Relaxed structures from a DFT study of P on S's site in WS2 (P63/mmc)

They can include metastable forms and reference structures, such as a clean host or a free molecule. Learned potentials proposed many of the starting structures, and made any amorphous part.

A periodic cell (PS35W18, charge -1), relaxed in r2SCAN+rVV10:
54
Lattice="9.5115 0 0 4.7557 8.2372 0 0 0 12.4942" pbc="T T T"
S 1.587 0.915 1.567
S 4.759 0.915 1.567
S 7.931 0.915 1.567
S 3.173 3.66 1.567
S 6.345 3.659 1.567
S 9.515 3.658 1.567
S 4.758 6.406 1.566
S 7.929 6.405 1.566
S 11.1 6.405 1.566
W 3.167 1.823 3.126
W 6.339 1.823 3.126
W 9.509 1.824 3.129
W 4.754 4.57 3.124
W 7.925 4.569 3.126
W 11.094 4.569 3.126
W 6.339 7.317 3.125
W 9.509 7.315 3.125
W 12.679 7.317 3.125
S 1.588 0.913 4.689
S 4.759 0.912 4.685
S 7.93 0.914 4.69
S 3.175 3.659 4.684
S 6.344 3.659 4.684
S 9.515 3.657 4.689
S 4.759 6.405 4.684
S 7.93 6.405 4.684
S 11.1 6.405 4.685
P 9.511 1.827 7.734
S 3.162 1.824 7.809
S 6.347 1.825 7.806
S 4.753 4.571 7.804
S 7.928 4.568 7.814
S 11.09 4.567 7.81
S 6.337 7.323 7.814
S 9.509 7.318 7.817
S 12.683 7.325 7.807
W 1.582 0.921 9.366
W 4.763 0.919 9.37
W 7.942 0.922 9.364
W 3.179 3.663 9.363
W 6.339 3.662 9.364
W 9.516 3.654 9.366
W 4.759 6.401 9.364
W 7.929 6.407 9.372
W 11.105 6.408 9.37
S 3.172 1.832 10.922
S 6.34 1.832 10.923
S 9.511 1.827 10.925
S 4.752 4.57 10.924
S 7.916 4.567 10.922
S 11.102 4.571 10.921
S 6.331 7.311 10.923
S 9.512 7.318 10.924
S 12.687 7.314 10.923

A periodic cell (PS35W18, charge +1), relaxed in r2SCAN+rVV10:
54
Lattice="9.5115 0 0 4.7557 8.2372 0 0 0 12.4942" pbc="T T T"
S 1.599 0.913 1.614
S 4.769 0.916 1.618
S 7.936 0.913 1.615
S 3.182 3.659 1.619
S 6.353 3.658 1.618
S 9.524 3.662 1.613
S 4.767 6.405 1.618
S 7.938 6.405 1.617
S 11.109 6.405 1.618
W 3.173 1.824 3.176
W 6.347 1.824 3.177
W 9.516 1.826 3.169
W 4.76 4.57 3.176
W 7.932 4.569 3.175
W 11.099 4.57 3.177
W 6.345 7.318 3.175
W 9.515 7.318 3.175
W 12.686 7.319 3.177
S 1.588 0.923 4.728
S 4.766 0.919 4.727
S 7.946 0.924 4.729
S 3.181 3.663 4.726
S 6.353 3.664 4.726
S 9.521 3.654 4.729
S 4.767 6.411 4.726
S 7.937 6.41 4.725
S 11.107 6.41 4.727
P 9.5 1.83 7.735
S 3.163 1.823 7.778
S 6.328 1.824 7.776
S 4.746 4.569 7.772
S 7.91 4.574 7.781
S 11.089 4.57 7.779
S 6.33 7.313 7.777
S 9.505 7.317 7.787
S 12.669 7.314 7.775
W 1.578 0.919 9.313
W 4.754 0.925 9.332
W 7.935 0.924 9.312
W 3.174 3.665 9.321
W 6.331 3.663 9.322
W 9.508 3.666 9.318
W 4.75 6.403 9.319
W 7.923 6.412 9.329
W 11.101 6.408 9.332
S 3.157 1.833 10.876
S 6.334 1.836 10.877
S 9.504 1.832 10.876
S 4.743 4.575 10.879
S 7.905 4.574 10.877
S 11.094 4.569 10.877
S 6.322 7.319 10.874
S 9.501 7.318 10.882
S 12.683 7.318 10.877

A periodic cell (PS35W18, atomic moments summing to 0.9 μB), relaxed in r2SCAN+rVV10:
54
Lattice="9.5115 0 0 4.7557 8.2372 0 0 0 12.4942" pbc="T T T"
S 1.589 0.913 1.576
S 4.76 0.914 1.576
S 7.93 0.913 1.576
S 3.173 3.658 1.577
S 6.346 3.658 1.576
S 9.516 3.659 1.575
S 4.759 6.404 1.577
S 7.93 6.404 1.576
S 11.101 6.404 1.577
W 3.167 1.823 3.135
W 6.339 1.823 3.136
W 9.509 1.824 3.134
W 4.753 4.569 3.135
W 7.925 4.568 3.135
W 11.093 4.569 3.136
W 6.338 7.316 3.135
W 9.509 7.315 3.134
W 12.679 7.316 3.135
S 1.585 0.917 4.694
S 4.759 0.915 4.691
S 7.933 0.917 4.694
S 3.174 3.66 4.691
S 6.344 3.66 4.691
S 9.514 3.656 4.694
S 4.759 6.406 4.69
S 7.93 6.407 4.69
S 11.099 6.407 4.691
S 3.166 1.824 7.804
S 6.341 1.824 7.802
P 9.511 1.827 7.753
S 4.753 4.569 7.798
S 7.924 4.57 7.809
S 11.093 4.569 7.806
S 6.338 7.316 7.808
S 9.51 7.317 7.814
S 12.681 7.318 7.803
W 7.943 0.923 9.349
W 1.585 0.918 9.352
W 4.763 0.922 9.363
W 3.18 3.663 9.353
W 6.339 3.662 9.353
W 9.516 3.659 9.354
W 4.758 6.401 9.353
W 7.931 6.408 9.363
W 11.107 6.408 9.363
S 3.17 1.832 10.91
S 6.341 1.834 10.909
S 9.511 1.827 10.912
S 4.752 4.57 10.911
S 7.914 4.568 10.91
S 11.103 4.57 10.91
S 6.33 7.311 10.91
S 9.511 7.318 10.914
S 12.689 7.315 10.91

A periodic cell (PS75W38, charge +1), relaxed in r2SCAN+rVV10:
114
Lattice="-11.0967 -8.2372 0 -12.6819 5.4914 0 -6.341 0 -12.4942" pbc="T T T"
S -15.847 -7.318 -10.933
S -23.772 -4.573 -10.935
S -20.601 -4.573 -10.931
S -17.433 -4.573 -10.932
S -14.263 -4.574 -10.933
S -25.36 -1.828 -10.934
S -22.187 -1.828 -10.935
S -19.017 -1.828 -10.932
S -15.847 -1.828 -10.934
S -12.676 -1.827 -10.935
S -9.505 -1.825 -10.934
S -23.773 0.918 -10.935
S -20.602 0.919 -10.934
S -17.432 0.919 -10.934
S -14.261 0.918 -10.936
S -11.089 0.92 -10.934
S -7.92 0.92 -10.932
S -19.018 3.667 -10.932
S -15.847 3.665 -10.934
W -17.433 -6.404 -9.372
W -14.264 -6.405 -9.372
W -25.359 -3.659 -9.374
W -22.188 -3.659 -9.373
W -19.017 -3.659 -9.37
W -15.849 -3.659 -9.372
W -12.678 -3.659 -9.375
W -23.774 -0.913 -9.375
W -20.604 -0.912 -9.375
W -17.433 -0.913 -9.374
W -14.263 -0.913 -9.375
W -11.092 -0.912 -9.375
W -7.922 -0.91 -9.371
W -22.19 1.834 -9.376
W -19.018 1.834 -9.374
W -15.848 1.833 -9.375
W -12.677 1.832 -9.376
W -9.505 1.832 -9.37
W -17.433 4.58 -9.372
S -15.851 -7.318 -7.812
S -20.604 -4.574 -7.813
S -17.433 -4.577 -7.811
S -14.263 -4.574 -7.815
S -11.093 -4.574 -7.818
S -25.36 -1.829 -7.816
S -22.19 -1.827 -7.817
S -19.019 -1.827 -7.815
S -15.848 -1.828 -7.816
S -12.679 -1.829 -7.817
S -9.509 -1.828 -7.816
S -20.605 0.919 -7.818
S -17.433 0.918 -7.817
S -14.263 0.917 -7.817
S -11.094 0.917 -7.815
S -7.919 0.92 -7.811
S -19.019 3.664 -7.815
S -15.848 3.662 -7.816
S -12.678 3.662 -7.817
P -17.449 -6.409 -4.73
S -14.275 -6.404 -4.694
S -11.108 -6.403 -4.691
S -22.216 -3.656 -4.693
S -19.036 -3.662 -4.693
S -15.858 -3.661 -4.693
S -12.68 -3.654 -4.694
S -9.518 -3.661 -4.692
S -20.62 -0.919 -4.691
S -17.446 -0.925 -4.689
S -14.272 -0.916 -4.689
S -11.101 -0.911 -4.689
S -7.936 -0.918 -4.692
S -4.766 -0.921 -4.693
S -19.032 1.816 -4.693
S -15.863 1.824 -4.689
S -12.695 1.833 -4.69
S -9.525 1.832 -4.691
S -14.285 4.579 -4.689
W -12.694 -7.317 -3.133
W -20.631 -4.571 -3.141
W -17.448 -4.586 -3.146
W -14.266 -4.57 -3.141
W -11.103 -4.574 -3.134
W -7.937 -4.58 -3.135
W -22.208 -1.829 -3.134
W -19.038 -1.835 -3.133
W -15.857 -1.835 -3.132
W -12.686 -1.827 -3.133
W -9.519 -1.834 -3.133
W -6.352 -1.845 -3.142
W -17.448 0.904 -3.134
W -14.277 0.914 -3.132
W -11.11 0.92 -3.133
W -7.933 0.917 -3.143
W -4.774 0.917 -3.147
W -15.867 3.655 -3.133
W -12.702 3.665 -3.134
S -14.278 -6.396 -1.584
S -11.11 -6.405 -1.576
S -22.211 -3.66 -1.577
S -19.046 -3.668 -1.583
S -15.853 -3.668 -1.583
S -12.689 -3.66 -1.577
S -9.52 -3.664 -1.574
S -6.352 -3.669 -1.578
S -20.622 -0.919 -1.576
S -17.448 -0.925 -1.576
S -14.274 -0.917 -1.575
S -11.103 -0.913 -1.575
S -7.93 -0.926 -1.582
S -4.776 -0.927 -1.583
S -15.866 1.824 -1.576
S -12.697 1.833 -1.575
S -9.529 1.841 -1.582
S -6.353 1.827 -1.58
S -14.286 4.578 -1.576

A periodic cell (PS75W38, atomic moments summing to 0.9 μB), relaxed in r2SCAN+rVV10:
114
Lattice="-11.0967 -8.2372 0 -12.6819 5.4914 0 -6.341 0 -12.4942" pbc="T T T"
S -15.853 -7.321 -10.928
S -23.779 -4.575 -10.928
S -20.608 -4.576 -10.927
S -17.438 -4.575 -10.927
S -14.268 -4.575 -10.927
S -25.365 -1.83 -10.928
S -22.194 -1.83 -10.928
S -19.023 -1.83 -10.927
S -15.853 -1.83 -10.928
S -12.682 -1.829 -10.928
S -9.511 -1.828 -10.927
S -23.779 0.916 -10.928
S -20.609 0.917 -10.927
S -17.438 0.916 -10.928
S -14.268 0.916 -10.928
S -11.096 0.917 -10.927
S -7.927 0.917 -10.927
S -19.024 3.663 -10.927
S -15.853 3.662 -10.928
W -17.438 -6.405 -9.364
W -14.268 -6.406 -9.365
W -25.364 -3.66 -9.366
W -22.193 -3.66 -9.365
W -19.022 -3.66 -9.364
W -15.853 -3.66 -9.365
W -12.682 -3.659 -9.366
W -23.779 -0.914 -9.367
W -20.608 -0.913 -9.366
W -17.438 -0.913 -9.366
W -14.267 -0.914 -9.366
W -11.097 -0.913 -9.366
W -7.926 -0.912 -9.364
W -22.194 1.833 -9.366
W -19.023 1.833 -9.365
W -15.852 1.832 -9.366
W -12.682 1.832 -9.366
W -9.51 1.831 -9.364
W -17.438 4.579 -9.365
S -15.855 -7.32 -7.803
S -20.609 -4.575 -7.804
S -17.439 -4.578 -7.802
S -14.269 -4.576 -7.805
S -11.098 -4.576 -7.806
S -25.365 -1.83 -7.806
S -22.195 -1.83 -7.806
S -19.024 -1.83 -7.805
S -15.854 -1.83 -7.805
S -12.684 -1.83 -7.806
S -9.513 -1.829 -7.805
S -20.609 0.917 -7.806
S -17.439 0.916 -7.806
S -14.268 0.916 -7.806
S -11.098 0.916 -7.805
S -7.924 0.918 -7.802
S -19.024 3.663 -7.805
S -15.854 3.662 -7.806
S -12.683 3.661 -7.806
P -17.44 -6.407 -4.743
S -14.27 -6.404 -4.696
S -11.1 -6.403 -4.696
S -22.202 -3.657 -4.697
S -19.025 -3.663 -4.697
S -15.853 -3.663 -4.696
S -12.676 -3.656 -4.697
S -9.509 -3.66 -4.697
S -20.61 -0.918 -4.695
S -17.437 -0.923 -4.693
S -14.265 -0.916 -4.695
S -11.092 -0.911 -4.694
S -7.925 -0.916 -4.697
S -4.759 -0.917 -4.697
S -19.023 1.822 -4.697
S -15.854 1.828 -4.694
S -12.684 1.834 -4.695
S -9.513 1.833 -4.697
S -14.275 4.58 -4.693
W -12.685 -7.318 -3.135
W -20.619 -4.571 -3.14
W -17.441 -4.586 -3.144
W -14.26 -4.571 -3.141
W -11.095 -4.574 -3.137
W -7.928 -4.58 -3.137
W -22.199 -1.829 -3.137
W -19.028 -1.834 -3.135
W -15.849 -1.833 -3.135
W -12.678 -1.828 -3.136
W -9.511 -1.834 -3.135
W -6.343 -1.842 -3.14
W -17.44 0.906 -3.137
W -14.269 0.914 -3.137
W -11.101 0.919 -3.135
W -7.925 0.917 -3.144
W -4.766 0.917 -3.145
W -15.858 3.656 -3.135
W -12.691 3.665 -3.137
S -14.269 -6.399 -1.581
S -11.099 -6.403 -1.577
S -22.201 -3.659 -1.578
S -19.033 -3.665 -1.58
S -15.846 -3.664 -1.581
S -12.678 -3.657 -1.577
S -9.509 -3.662 -1.576
S -6.342 -3.667 -1.578
S -20.612 -0.918 -1.577
S -17.438 -0.921 -1.578
S -14.264 -0.915 -1.577
S -11.093 -0.912 -1.577
S -7.921 -0.922 -1.58
S -4.764 -0.922 -1.58
S -15.855 1.827 -1.577
S -12.686 1.835 -1.577
S -9.516 1.839 -1.58
S -6.345 1.829 -1.578
S -14.274 4.579 -1.577

A periodic cell (PS75W38, charge -1), relaxed in r2SCAN+rVV10:
114
Lattice="-11.0967 -8.2372 0 -12.6819 5.4914 0 -6.341 0 -12.4942" pbc="T T T"
S -15.855 -7.323 -10.929
S -23.78 -4.578 -10.929
S -20.609 -4.578 -10.929
S -17.439 -4.579 -10.929
S -14.269 -4.577 -10.929
S -25.366 -1.832 -10.93
S -22.194 -1.832 -10.93
S -19.024 -1.832 -10.929
S -15.853 -1.832 -10.93
S -12.683 -1.831 -10.93
S -9.512 -1.831 -10.929
S -23.78 0.914 -10.93
S -20.609 0.914 -10.929
S -17.438 0.914 -10.93
S -14.268 0.914 -10.93
S -11.097 0.914 -10.929
S -7.926 0.915 -10.929
S -19.024 3.66 -10.929
S -15.854 3.66 -10.93
W -17.438 -6.407 -9.363
W -14.268 -6.408 -9.367
W -25.364 -3.662 -9.367
W -22.193 -3.662 -9.367
W -19.022 -3.662 -9.367
W -15.854 -3.662 -9.367
W -12.682 -3.662 -9.368
W -23.779 -0.916 -9.368
W -20.608 -0.916 -9.367
W -17.438 -0.916 -9.367
W -14.267 -0.916 -9.367
W -11.097 -0.915 -9.367
W -7.926 -0.914 -9.367
W -22.194 1.83 -9.367
W -19.023 1.83 -9.368
W -15.853 1.83 -9.367
W -12.682 1.83 -9.367
W -9.511 1.829 -9.367
W -17.438 4.577 -9.367
S -15.853 -7.323 -7.802
S -20.609 -4.577 -7.804
S -17.438 -4.578 -7.802
S -14.268 -4.577 -7.805
S -11.098 -4.577 -7.805
S -25.365 -1.831 -7.805
S -22.194 -1.832 -7.805
S -19.023 -1.832 -7.805
S -15.853 -1.832 -7.805
S -12.683 -1.832 -7.805
S -9.512 -1.831 -7.805
S -20.608 0.914 -7.805
S -17.438 0.914 -7.805
S -14.268 0.914 -7.805
S -11.097 0.914 -7.805
S -7.926 0.914 -7.802
S -19.023 3.66 -7.805
S -15.854 3.66 -7.805
S -12.683 3.66 -7.805
P -17.438 -6.406 -4.751
S -14.276 -6.405 -4.687
S -11.101 -6.404 -4.69
S -22.198 -3.659 -4.689
S -19.021 -3.667 -4.688
S -15.856 -3.667 -4.687
S -12.679 -3.657 -4.69
S -9.508 -3.66 -4.69
S -20.609 -0.919 -4.689
S -17.438 -0.922 -4.686
S -14.266 -0.916 -4.689
S -11.092 -0.911 -4.687
S -7.922 -0.909 -4.687
S -4.76 -0.91 -4.687
S -19.023 1.826 -4.689
S -15.855 1.83 -4.688
S -12.683 1.833 -4.688
S -9.506 1.832 -4.687
S -14.274 4.58 -4.686
W -12.683 -7.319 -3.125
W -20.616 -4.572 -3.128
W -17.439 -4.587 -3.128
W -14.262 -4.572 -3.128
W -11.095 -4.574 -3.128
W -7.927 -4.58 -3.128
W -22.198 -1.829 -3.128
W -19.026 -1.833 -3.125
W -15.85 -1.831 -3.125
W -12.679 -1.828 -3.127
W -9.511 -1.832 -3.125
W -6.342 -1.838 -3.128
W -17.439 0.91 -3.127
W -14.269 0.915 -3.128
W -11.1 0.918 -3.125
W -7.919 0.92 -3.128
W -4.766 0.92 -3.129
W -15.856 3.658 -3.125
W -12.687 3.664 -3.127
S -14.266 -6.398 -1.567
S -11.098 -6.402 -1.566
S -22.199 -3.658 -1.566
S -19.031 -3.663 -1.566
S -15.845 -3.662 -1.567
S -12.678 -3.657 -1.566
S -9.509 -3.661 -1.565
S -6.341 -3.666 -1.566
S -20.611 -0.917 -1.566
S -17.437 -0.919 -1.566
S -14.264 -0.914 -1.566
S -11.093 -0.912 -1.566
S -7.922 -0.92 -1.566
S -4.762 -0.92 -1.566
S -15.854 1.828 -1.566
S -12.685 1.834 -1.566
S -9.515 1.838 -1.567
S -6.342 1.831 -1.562
S -14.272 4.579 -1.566

A periodic cell (PS35W18, charge +1), relaxed in HSE06:
54
Lattice="9.5115 0 0 4.7557 8.2372 0 0 0 12.4942" pbc="T T T"
S 1.598 0.912 1.624
S 4.767 0.914 1.628
S 7.935 0.912 1.624
S 3.181 3.658 1.629
S 6.352 3.657 1.628
S 9.523 3.661 1.623
S 4.766 6.404 1.628
S 7.937 6.404 1.627
S 11.108 6.404 1.628
W 3.174 1.824 3.177
W 6.348 1.824 3.177
W 9.516 1.826 3.169
W 4.76 4.57 3.176
W 7.932 4.569 3.175
W 11.099 4.57 3.177
W 6.345 7.318 3.175
W 9.515 7.318 3.175
W 12.686 7.319 3.177
S 1.586 0.922 4.718
S 4.765 0.918 4.717
S 7.945 0.923 4.72
S 3.179 3.663 4.716
S 6.352 3.663 4.716
S 9.52 3.653 4.719
S 4.765 6.41 4.716
S 7.935 6.409 4.715
S 11.106 6.409 4.717
P 9.501 1.831 7.745
S 3.165 1.824 7.788
S 6.33 1.825 7.786
S 4.747 4.57 7.782
S 7.912 4.574 7.791
S 11.09 4.571 7.789
S 6.332 7.314 7.787
S 9.506 7.318 7.797
S 12.671 7.315 7.785
W 1.577 0.919 9.313
W 4.754 0.925 9.332
W 7.934 0.924 9.312
W 3.174 3.665 9.321
W 6.33 3.663 9.322
W 9.507 3.666 9.318
W 4.75 6.403 9.319
W 7.923 6.412 9.329
W 11.101 6.408 9.332
S 3.159 1.834 10.866
S 6.335 1.837 10.867
S 9.506 1.833 10.865
S 4.745 4.576 10.868
S 7.906 4.575 10.867
S 11.095 4.571 10.867
S 6.323 7.32 10.864
S 9.502 7.319 10.872
S 12.684 7.319 10.866

A periodic cell (PS35W18, net moment 1 μB), relaxed in HSE06:
54
Lattice="9.5115 0 0 4.7557 8.2372 0 0 0 12.4942" pbc="T T T"
S 1.588 0.912 1.586
S 4.759 0.913 1.586
S 7.929 0.912 1.586
S 3.172 3.657 1.587
S 6.344 3.657 1.586
S 9.514 3.658 1.585
S 4.758 6.403 1.587
S 7.929 6.403 1.586
S 11.1 6.403 1.587
W 3.167 1.823 3.136
W 6.34 1.823 3.136
W 9.509 1.824 3.134
W 4.753 4.569 3.135
W 7.925 4.568 3.135
W 11.093 4.569 3.136
W 6.338 7.316 3.135
W 9.509 7.315 3.134
W 12.679 7.316 3.135
S 1.583 0.916 4.684
S 4.758 0.914 4.681
S 7.932 0.916 4.684
S 3.173 3.66 4.681
S 6.343 3.66 4.681
S 9.513 3.655 4.684
S 4.758 6.405 4.68
S 7.928 6.406 4.68
S 11.098 6.406 4.681
S 3.168 1.825 7.814
S 6.342 1.825 7.812
P 9.512 1.828 7.763
S 4.754 4.57 7.809
S 7.925 4.571 7.819
S 11.094 4.57 7.816
S 6.34 7.317 7.818
S 9.511 7.318 7.824
S 12.682 7.319 7.813
W 7.943 0.923 9.349
W 1.585 0.918 9.352
W 4.763 0.922 9.363
W 3.18 3.663 9.353
W 6.339 3.662 9.353
W 9.516 3.659 9.354
W 4.758 6.401 9.353
W 7.931 6.408 9.363
W 11.107 6.408 9.363
S 3.171 1.833 10.9
S 6.343 1.835 10.899
S 9.513 1.829 10.902
S 4.753 4.571 10.901
S 7.915 4.569 10.9
S 11.104 4.571 10.9
S 6.332 7.313 10.9
S 9.512 7.319 10.904
S 12.691 7.316 10.9

A periodic cell (PS35W18, charge -1), relaxed in HSE06:
54
Lattice="9.5115 0 0 4.7557 8.2372 0 0 0 12.4942" pbc="T T T"
S 1.586 0.914 1.577
S 4.758 0.913 1.576
S 7.929 0.914 1.577
S 3.171 3.659 1.577
S 6.344 3.658 1.576
S 9.514 3.657 1.577
S 4.757 6.405 1.576
S 7.928 6.403 1.576
S 11.099 6.404 1.576
W 3.167 1.823 3.126
W 6.339 1.823 3.126
W 9.509 1.824 3.13
W 4.754 4.57 3.124
W 7.925 4.569 3.126
W 11.094 4.569 3.126
W 6.339 7.317 3.125
W 9.51 7.315 3.125
W 12.679 7.317 3.125
S 1.586 0.912 4.679
S 4.758 0.911 4.675
S 7.929 0.913 4.68
S 3.174 3.658 4.674
S 6.343 3.659 4.674
S 9.514 3.656 4.679
S 4.758 6.404 4.674
S 7.929 6.404 4.673
S 11.099 6.404 4.675
P 9.513 1.828 7.744
S 3.163 1.825 7.819
S 6.348 1.826 7.816
S 4.755 4.572 7.814
S 7.929 4.569 7.824
S 11.092 4.568 7.82
S 6.339 7.324 7.824
S 9.511 7.319 7.827
S 12.685 7.326 7.817
W 1.582 0.921 9.366
W 4.763 0.919 9.37
W 7.942 0.922 9.364
W 3.179 3.663 9.363
W 6.339 3.662 9.364
W 9.516 3.654 9.366
W 4.758 6.401 9.364
W 7.929 6.407 9.372
W 11.105 6.408 9.37
S 3.174 1.833 10.912
S 6.342 1.833 10.913
S 9.512 1.828 10.915
S 4.753 4.571 10.913
S 7.917 4.568 10.912
S 11.104 4.572 10.911
S 6.332 7.312 10.913
S 9.514 7.319 10.914
S 12.689 7.315 10.913

A periodic cell (PS35W18, charge +1), relaxed in DD-RSH-CAM:
54
Lattice="9.5115 0 0 4.7557 8.2372 0 0 0 12.4942" pbc="T T T"
S 1.598 0.913 1.616
S 4.767 0.915 1.619
S 7.935 0.913 1.616
S 3.181 3.659 1.62
S 6.353 3.658 1.619
S 9.523 3.662 1.615
S 4.766 6.405 1.619
S 7.937 6.405 1.619
S 11.108 6.405 1.62
W 3.174 1.824 3.17
W 6.348 1.825 3.171
W 9.516 1.826 3.163
W 4.76 4.57 3.17
W 7.932 4.569 3.17
W 11.099 4.57 3.171
W 6.345 7.318 3.169
W 9.516 7.318 3.17
W 12.686 7.319 3.171
S 1.588 0.922 4.715
S 4.765 0.918 4.715
S 7.945 0.923 4.717
S 3.18 3.663 4.714
S 6.352 3.663 4.714
S 9.521 3.654 4.716
S 4.766 6.41 4.713
S 7.936 6.409 4.713
S 11.106 6.41 4.715
S 3.164 1.825 7.789
S 6.328 1.825 7.788
P 9.503 1.829 7.752
S 4.745 4.57 7.784
S 7.913 4.574 7.794
S 11.088 4.572 7.792
S 6.332 7.313 7.791
S 9.504 7.318 7.8
S 12.67 7.315 7.788
W 1.578 0.918 9.32
W 4.755 0.926 9.337
W 7.935 0.924 9.318
W 3.173 3.665 9.325
W 6.33 3.663 9.326
W 9.506 3.664 9.325
W 4.75 6.403 9.325
W 7.923 6.41 9.336
W 11.101 6.408 9.336
S 3.161 1.835 10.874
S 6.334 1.838 10.874
S 9.504 1.831 10.877
S 4.744 4.574 10.875
S 7.904 4.572 10.875
S 11.096 4.572 10.874
S 6.322 7.315 10.873
S 9.502 7.32 10.88
S 12.683 7.318 10.874

A periodic cell (PS35W18, net moment 1 μB), relaxed in DD-RSH-CAM:
54
Lattice="9.5115 0 0 4.7557 8.2372 0 0 0 12.4942" pbc="T T T"
S 1.588 0.912 1.584
S 4.759 0.913 1.585
S 7.929 0.912 1.584
S 3.173 3.658 1.585
S 6.344 3.657 1.585
S 9.515 3.659 1.583
S 4.758 6.404 1.585
S 7.929 6.404 1.584
S 11.1 6.404 1.585
W 3.167 1.823 3.136
W 6.34 1.823 3.136
W 9.509 1.824 3.134
W 4.753 4.569 3.135
W 7.925 4.569 3.135
W 11.093 4.569 3.136
W 6.338 7.316 3.135
W 9.509 7.316 3.135
W 12.679 7.316 3.136
S 1.585 0.915 4.686
S 4.758 0.914 4.685
S 7.932 0.916 4.687
S 3.173 3.659 4.685
S 6.344 3.66 4.684
S 9.514 3.656 4.686
S 4.758 6.405 4.684
S 7.929 6.406 4.684
S 11.099 6.406 4.685
S 3.168 1.825 7.811
S 6.341 1.825 7.809
P 9.512 1.828 7.764
S 4.753 4.57 7.805
S 7.925 4.572 7.816
S 11.094 4.571 7.813
S 6.34 7.316 7.814
S 9.511 7.318 7.82
S 12.681 7.318 7.809
W 7.942 0.922 9.349
W 1.585 0.918 9.352
W 4.762 0.923 9.362
W 3.18 3.663 9.352
W 6.339 3.662 9.352
W 9.515 3.659 9.355
W 4.758 6.401 9.352
W 7.931 6.408 9.362
W 11.107 6.407 9.362
S 3.172 1.833 10.901
S 6.341 1.835 10.901
S 9.512 1.828 10.906
S 4.753 4.571 10.901
S 7.913 4.569 10.902
S 11.105 4.571 10.902
S 6.331 7.311 10.902
S 9.512 7.319 10.905
S 12.691 7.314 10.902

A periodic cell (PS35W18, charge -1), relaxed in DD-RSH-CAM:
54
Lattice="9.5115 0 0 4.7557 8.2372 0 0 0 12.4942" pbc="T T T"
S 1.586 0.914 1.574
S 4.758 0.914 1.573
S 7.93 0.914 1.574
S 3.172 3.659 1.574
S 6.344 3.659 1.574
S 9.514 3.658 1.574
S 4.758 6.406 1.573
S 7.928 6.404 1.573
S 11.099 6.405 1.573
W 3.168 1.823 3.125
W 6.339 1.824 3.125
W 9.509 1.824 3.128
W 4.754 4.57 3.123
W 7.925 4.569 3.125
W 11.094 4.569 3.125
W 6.339 7.316 3.124
W 9.51 7.315 3.124
W 12.68 7.316 3.124
S 1.588 0.912 4.679
S 4.758 0.912 4.676
S 7.929 0.913 4.679
S 3.174 3.659 4.676
S 6.343 3.659 4.676
S 9.514 3.658 4.679
S 4.758 6.404 4.675
S 7.929 6.405 4.675
S 11.099 6.405 4.676
P 9.512 1.827 7.747
S 3.163 1.824 7.816
S 6.347 1.825 7.815
S 4.754 4.571 7.813
S 7.93 4.569 7.822
S 11.091 4.568 7.818
S 6.339 7.323 7.822
S 9.511 7.318 7.825
S 12.683 7.325 7.816
W 1.583 0.92 9.368
W 4.762 0.918 9.37
W 7.94 0.922 9.367
W 3.178 3.662 9.364
W 6.34 3.662 9.364
W 9.517 3.654 9.369
W 4.758 6.402 9.364
W 7.93 6.408 9.372
W 11.103 6.408 9.371
S 3.174 1.833 10.915
S 6.339 1.833 10.916
S 9.512 1.827 10.92
S 4.753 4.57 10.914
S 7.916 4.569 10.915
S 11.105 4.572 10.915
S 6.332 7.311 10.915
S 9.513 7.319 10.917
S 12.688 7.313 10.916
